Relaxed structures: SnSi5C4Ge2

In SnSi5C4Ge2, every Sn atom was replaced by Zr or Pb. Each began in the structure of SnSi5C4Ge2, and the atoms and the lattice relaxed within its symmetry.

SnSi5C4Ge2 (R3), relaxed in LDA (VASP):
{"group": "R3", "cell": {"a": 5.909, "c": 16.818}, "sites": [["C", "3a", 0, 0, 0.5423], ["C", "9b", 0.0056, 0.3848, 0.0436], ["Ge", "3a", 0, 0, 0.2016], ["Ge", "3a", 0, 0, 0.8741], ["Si", "3a", 0, 0, 0.34], ["Si", "3a", 0, 0, 0.6689], ["Si", "9b", 0.0116, 0.2886, 0.4909], ["Sn", "3a", 0, 0, 0.0196]]}

ZrSi5C4Ge2 (R3), relaxed in PBEsol (GPAW):
{"group": "R3", "cell": {"a": 5.906, "c": 16.66}, "sites": [["C", "3a", 0, 0, 0.4628], ["C", "9b", 0.0007, 0.3977, 0.9612], ["Ge", "3a", 0, 0, 0.1094], ["Ge", "3a", 0, 0, 0.7997], ["Si", "3a", 0, 0, 0.3371], ["Si", "3a", 0, 0, 0.6602], ["Si", "9b", 0.0681, 0.3621, 0.1814], ["Zr", "3a", 0, 0, 0.9529]]}

ZrSi5C4Ge2 (R3), relaxed in LDA (CP2K):
{"group": "R3", "cell": {"a": 5.849, "c": 16.461}, "sites": [["C", "3a", 0, 0, 0.5371], ["C", "9b", 0.0653, 0.3334, 0.3725], ["Ge", "3a", 0, 0, 0.2], ["Ge", "3a", 0, 0, 0.8894], ["Si", "3a", 0, 0, 0.3393], ["Si", "3a", 0, 0, 0.6631], ["Si", "9b", 0.0287, 0.4008, 0.1524], ["Zr", "3a", 0, 0, 0.0464]]}

PbSi5C4Ge2 (R3), relaxed in PBEsol (GPAW):
{"group": "R3", "cell": {"a": 5.995, "c": 16.957}, "sites": [["C", "3a", 0, 0, 0.4562], ["C", "9b", 0.0652, 0.3393, 0.2887], ["Ge", "3a", 0, 0, 0.131], ["Ge", "3a", 0, 0, 0.7984], ["Pb", "3a", 0, 0, 0.9832], ["Si", "3a", 0, 0, 0.3292], ["Si", "3a", 0, 0, 0.6596], ["Si", "9b", 0.0574, 0.3822, 0.1754]]}

PbSi5C4Ge2 (R3), relaxed in LDA (VASP):
{"group": "R3", "cell": {"a": 5.971, "c": 16.843}, "sites": [["C", "3a", 0, 0, 0.5436], ["C", "9b", 0.0059, 0.4022, 0.0448], ["Ge", "3a", 0, 0, 0.2013], ["Ge", "3a", 0, 0, 0.8687], ["Pb", "3a", 0, 0, 0.0172], ["Si", "3a", 0, 0, 0.3404], ["Si", "3a", 0, 0, 0.6708], ["Si", "9b", 0.0089, 0.2843, 0.4912]]}
